Relaxed structures: IrRhCoAl3

Films of IrRhCoAl3 with (110) faces were cut to different thicknesses. Each has the bulk's composition, and bare surfaces. The in-plane lattice was held at the bulk's, and all atoms relaxed.

IrRhCoAl3 (P4mm), spin-polarized, relaxed in r2SCAN:
{"group": "P4mm", "cell": {"a": 2.949, "c": 8.759}, "sites": [["Al", "1a", 0, 0, 0.0124], ["Al", "1a", 0, 0, 0.3199], ["Al", "1a", 0, 0, 0.6681], ["Co", "1b", 0.5, 0.5, 0.1657], ["Ir", "1b", 0.5, 0.5, 0.4951], ["Rh", "1b", 0.5, 0.5, 0.8388]]}

IrRhCoAl3 (P4mm), spin-polarized, relaxed in PBEsol:
{"group": "P4mm", "cell": {"a": 2.94, "c": 8.756}, "sites": [["Al", "1a", 0, 0, 0.0117], ["Al", "1a", 0, 0, 0.3199], ["Al", "1a", 0, 0, 0.6686], ["Co", "1b", 0.5, 0.5, 0.1658], ["Ir", "1b", 0.5, 0.5, 0.4951], ["Rh", "1b", 0.5, 0.5, 0.8389]]}

IrRhCoAl3 (P4mm), spin-polarized, relaxed in r2SCAN+rVV10:
{"group": "P4mm", "cell": {"a": 2.942, "c": 8.741}, "sites": [["Al", "1a", 0, 0, 0.0124], ["Al", "1a", 0, 0, 0.3198], ["Al", "1a", 0, 0, 0.6682], ["Co", "1b", 0.5, 0.5, 0.1658], ["Ir", "1b", 0.5, 0.5, 0.4951], ["Rh", "1b", 0.5, 0.5, 0.8388]]}

The (110) surface of IrRhCoAl3 (P4mm), 4.2 Å film, spin-polarized, relaxed in r2SCAN:
12
Lattice="8.7598 0 0 0 4.1702 0 0 0 15.0786" pbc="T T F"
Al 2.949 2.085 6.426
Al 5.754 2.085 6.374
Rh 1.444 0 6.523
Ir 4.412 0 6.519
Al 0.065 2.085 6.455
Co 7.274 0 6.711
Co 7.274 2.085 8.367
Al 0.065 0 8.624
Rh 1.444 2.085 8.555
Ir 4.412 2.085 8.559
Al 2.949 0 8.653
Al 5.754 0 8.704

The (110) surface of IrRhCoAl3 (P4mm), 4.2 Å film, spin-polarized, relaxed in PBEsol:
12
Lattice="8.7564 0 0 0 4.1572 0 0 0 15.0786" pbc="T T F"
Al 0.01 2.079 6.436
Al 2.944 2.079 6.416
Al 5.811 2.079 6.351
Rh 1.435 0 6.546
Ir 4.43 0 6.537
Co 7.261 0 6.767
Co 7.261 2.079 8.311
Rh 1.435 2.079 8.533
Ir 4.43 2.079 8.541
Al 0.01 0 8.642
Al 2.944 0 8.663
Al 5.811 0 8.728

The (110) surface of IrRhCoAl3 (P4mm), 4.2 Å film, spin-polarized, relaxed in r2SCAN+rVV10:
12
Lattice="8.7408 0 0 0 4.161 0 0 0 15.0786" pbc="T T F"
Al 0.063 2.08 6.445
Al 2.943 2.08 6.415
Al 5.744 2.08 6.362
Rh 1.441 0 6.529
Ir 4.404 0 6.526
Co 7.258 0 6.72
Co 7.258 2.08 8.359
Rh 1.441 2.08 8.549
Al 0.063 0 8.633
Ir 4.404 2.08 8.553
Al 2.943 0 8.663
Al 5.744 0 8.717

The (110) surface of IrRhCoAl3 (P4mm), 6.2 Å film, spin-polarized, relaxed in r2SCAN:
18
Lattice="8.7598 0 0 0 4.1702 0 0 0 17.1572" pbc="T T F"
Al 2.952 2.085 6.401
Al 5.889 2.085 6.432
Al 8.683 2.085 6.501
Rh 1.413 0 6.55
Ir 4.433 0 6.555
Co 7.293 0 6.575
Al 2.913 0 8.579
Al 5.925 0 8.579
Al 8.679 0 8.579
Rh 1.429 2.085 8.579
Ir 4.422 2.085 8.579
Co 7.283 2.085 8.579
Rh 1.413 0 10.607
Ir 4.433 0 10.602
Co 7.293 0 10.583
Al 5.889 2.085 10.725
Al 8.683 2.085 10.656
Al 2.952 2.085 10.756

The (110) surface of IrRhCoAl3 (P4mm), 6.2 Å film, spin-polarized, relaxed in PBEsol:
18
Lattice="8.7564 0 0 0 4.1572 0 0 0 17.1572" pbc="T T F"
Al 2.945 2.079 6.389
Al 5.902 2.079 6.424
Al 8.67 2.079 6.487
Rh 1.408 0 6.56
Ir 4.437 0 6.564
Co 7.288 0 6.636
Al 2.908 0 8.579
Al 5.919 0 8.579
Al 8.685 0 8.579
Rh 1.433 2.079 8.579
Ir 4.41 2.079 8.579
Co 7.285 2.079 8.579
Co 7.288 0 10.521
Rh 1.408 0 10.597
Ir 4.437 0 10.593
Al 5.902 2.079 10.733
Al 8.67 2.079 10.67
Al 2.945 2.079 10.769

The (110) surface of IrRhCoAl3 (P4mm), 6.2 Å film, spin-polarized, relaxed in r2SCAN+rVV10:
18
Lattice="8.7408 0 0 0 4.161 0 0 0 17.1572" pbc="T T F"
Al 2.944 2.08 6.398
Al 5.877 2.08 6.431
Al 8.665 2.08 6.499
Rh 1.411 0 6.553
Ir 4.423 0 6.559
Co 7.277 0 6.579
Al 2.906 0 8.579
Al 5.913 0 8.579
Al 8.66 0 8.579
Rh 1.426 2.08 8.579
Ir 4.412 2.08 8.579
Co 7.268 2.08 8.579
Rh 1.411 0 10.604
Ir 4.423 0 10.598
Co 7.277 0 10.579
Al 5.877 2.08 10.726
Al 8.665 2.08 10.659
Al 2.944 2.08 10.759

The (110) surface of IrRhCoAl3 (P4mm), 8.3 Å film, spin-polarized, relaxed in r2SCAN:
24
Lattice="8.7598 0 0 0 4.1702 0 0 0 19.2359" pbc="T T F"
Al 2.949 2.085 6.399
Al 5.892 2.085 6.449
Rh 1.403 0 6.535
Al 8.689 2.085 6.491
Ir 4.447 0 6.552
Co 7.292 0 6.568
Al 2.902 0 8.529
Al 5.938 0 8.564
Al 8.675 0 8.56
Rh 1.421 2.085 8.602
Ir 4.414 2.085 8.62
Co 7.297 2.085 8.613
Rh 1.421 0 10.634
Ir 4.414 0 10.616
Co 7.297 0 10.623
Al 2.902 2.085 10.707
Al 5.938 2.085 10.671
Al 8.675 2.085 10.676
Al 8.689 0 12.744
Rh 1.403 2.085 12.701
Ir 4.447 2.085 12.684
Co 7.292 2.085 12.668
Al 2.949 0 12.837
Al 5.892 0 12.787

The (110) surface of IrRhCoAl3 (P4mm), 8.3 Å film, spin-polarized, relaxed in PBEsol:
24
Lattice="8.7564 0 0 0 4.1572 0 0 0 19.2359" pbc="T T F"
Al 2.945 2.079 6.38
Al 5.912 2.079 6.426
Al 8.665 2.079 6.47
Rh 1.399 0 6.551
Ir 4.454 0 6.566
Co 7.284 0 6.632
Al 2.9 0 8.537
Al 5.935 0 8.583
Al 8.675 0 8.575
Rh 1.421 2.079 8.597
Ir 4.408 2.079 8.615
Co 7.297 2.079 8.617
Rh 1.421 0 10.639
Ir 4.408 0 10.621
Co 7.297 0 10.619
Al 2.9 2.079 10.699
Al 5.935 2.079 10.653
Al 8.675 2.079 10.661
Co 7.284 2.079 12.603
Rh 1.399 2.079 12.685
Ir 4.454 2.079 12.67
Al 5.912 0 12.81
Al 8.665 0 12.766
Al 2.945 0 12.856

The (110) surface of IrRhCoAl3 (P4mm), 8.3 Å film, spin-polarized, relaxed in r2SCAN+rVV10:
24
Lattice="8.7408 0 0 0 4.161 0 0 0 19.2359" pbc="T T F"
Al 2.941 2.08 6.398
Al 5.88 2.08 6.449
Rh 1.4 0 6.541
Al 8.67 2.08 6.49
Ir 4.437 0 6.559
Co 7.277 0 6.576
Al 2.895 0 8.533
Al 5.926 0 8.568
Al 8.656 0 8.564
Rh 1.418 2.08 8.603
Ir 4.404 2.08 8.621
Co 7.281 2.08 8.613
Rh 1.418 0 10.633
Ir 4.404 0 10.615
Co 7.281 0 10.622
Al 2.895 2.08 10.703
Al 5.926 2.08 10.667
Al 8.656 2.08 10.672
Al 8.67 0 12.746
Rh 1.4 2.08 12.695
Ir 4.437 2.08 12.677
Co 7.277 2.08 12.66
Al 2.941 0 12.838
Al 5.88 0 12.786
